Relaxed structures: Cu2MnZrS4

In Cu2MnZrS4, every S atom was replaced by O, Se or Te. Each began in the structure of Cu2MnZrS4, and the atoms and the lattice relaxed within its symmetry.

Cu2MnZrS4 (Fmm2), spin-polarized, relaxed in BEEF-vdW (VASP):
{"group": "Fmm2", "cell": {"a": 7.861, "b": 7.869, "c": 10.858}, "sites": [["Cu", "8b", 0.25, 0.25, 0.2498], ["Mn", "4a", 0, 0, 0.0003], ["S", "8c", 0, 0.2473, 0.8692], ["S", "8d", 0.2476, 0, 0.1309], ["Zr", "4a", 0, 0, 0.4998]]}

Cu2MnZrO4 (started in Amm2), spin-polarized, unstable to distortion according to a learned potential, relaxed in HSE06 (our DFT code):
{"group": "Fmm2", "cell": {"a": 6.909, "b": 6.909, "c": 8.824}, "sites": [["Cu", "8b", 0.25, 0.25, 0.25], ["Mn", "4a", 0, 0, 0], ["O", "8c", 0, 0.2436, 0.3821], ["O", "8d", 0.2436, 0, 0.6179], ["Zr", "4a", 0, 0, 0.5]]}

Cu2MnZrSe4 (Fmm2), spin-polarized, relaxed in HSE06 (our DFT code):
{"group": "Fmm2", "cell": {"a": 8.254, "b": 8.255, "c": 11.387}, "sites": [["Cu", "8b", 0.25, 0.25, 0.25], ["Mn", "4a", 0, 0, 0], ["Se", "8c", 0, 0.249, 0.3679], ["Se", "8d", 0.2489, 0, 0.6321], ["Zr", "4a", 0, 0, 0.5]]}

Cu2MnZrTe4 (Fmm2), spin-polarized, relaxed in BEEF-vdW (VASP):
{"group": "Fmm2", "cell": {"a": 8.844, "b": 8.856, "c": 12.51}, "sites": [["Cu", "8b", 0.25, 0.25, 0.25], ["Mn", "4a", 0, 0, 0.9998], ["Te", "8c", 0, 0.2472, 0.8669], ["Te", "8d", 0.247, 0, 0.1333], ["Zr", "4a", 0, 0, 0.5]]}

Cu2MnZrTe4 (Fmm2), spin-polarized, relaxed in r2SCAN (our DFT code):
{"group": "Fmm2", "cell": {"a": 8.732, "b": 8.735, "c": 12.361}, "sites": [["Cu", "8b", 0.25, 0.25, 0.25], ["Mn", "4a", 0, 0, 0], ["Te", "8c", 0, 0.2471, 0.8644], ["Te", "8d", 0.2472, 0, 0.1356], ["Zr", "4a", 0, 0, 0.5]]}

Cu2MnZrTe4 (Fmm2), spin-polarized, relaxed in HSE06 (our DFT code):
{"group": "Fmm2", "cell": {"a": 8.815, "b": 8.816, "c": 12.396}, "sites": [["Cu", "8b", 0.25, 0.25, 0.25], ["Mn", "4a", 0, 0, 0], ["Te", "8c", 0, 0.2497, 0.3656], ["Te", "8d", 0.2496, 0, 0.6344], ["Zr", "4a", 0, 0, 0.5]]}

Cu2MnZrSe4 (Amm2), held on the lattice of Cu2MnZrS4, spin-polarized, relaxed in PBEsol (our DFT code):
{"group": "Amm2", "cell": {"a": 7.644, "b": 7.63, "c": 10.647}, "sites": [["Cu", "8f", 0.25, 0.25, 0.7511], ["Mn", "2a", 0, 0, 0.0098], ["Mn", "2b", 0.5, 0, 0.5097], ["Se", "4c", 0.227, 0, 0.8645], ["Se", "4c", 0.273, 0, 0.3644], ["Se", "4d", 0, 0.2484, 0.1354], ["Se", "4e", 0.5, 0.2483, 0.6354], ["Zr", "2a", 0, 0, 0.4883], ["Zr", "2b", 0.5, 0, 0.9884]]}
